Computed properties of ZrTa5N6 (C2/m)

ZrTa5N6 was built from ZrNb5N6 (C2/m; itself made from NbN by substitution) by replacing Nb by Ta.

The geometry is from PBEsol (VASP, 520 eV cutoff) under symmetry constraints. Values from the machine-learned potential MACE-MPA-0 follow a separate relaxation.

Computing times, on virtual CPUs of a shared server
Method | k-points | One run
PBEsol (VASP) | 8×8×6 | 3.2 min on 4 CPUs
MACE-MPA-0 | n/a | under 1 s on 1 CPU
One run is the wall time to compute the 12-atom cell from scratch, at fixed geometry with those k-points, plus any analysis of its bands, orbitals and charges, which differs between methods.

A machine-learned potential finds that this structure, once disturbed, distorts and gains at least 69 meV per atom. The density of states is a broadened average over interpolated bands, and can be 20% or more from the value at the Fermi level itself.

Monoclinic, C2/m (No. 12), with a = 9.845 Å, b = 4.397 Å, c = 6.248 Å, β = 108.5°
N 4i (0.330, 0, 0.161), 2a (0, 0, 0), 4i (0.330, 0, 0.669), 2c (0, 0, 1/2)
Zr 2d (0, 1/2, 1/2)
Ta 4i (0.165, 0, 0.333), 4i (0.167, 0, 0.833), 2b (0, 1/2, 0)

Property | Method and value
Formation energy (eV/atom) | PBEsol gives −1.221, MACE-MPA-0 gives −1.080
Volume per atom (Å³) | PBEsol gives 10.69, MACE-MPA-0 gives 11.33
Bulk modulus (GPa) | MACE-MPA-0 gives 286
Density of states within 0.4 eV of E_F (states/eV per atom) | PBEsol gives 0.40

It has no band gap in PBEsol, and the states at the Fermi level are mainly Ta d.

At 0 K, MACE-MPA-0 finds it unstable, with imaginary vibration at the zone centre (down to 81i cm⁻¹).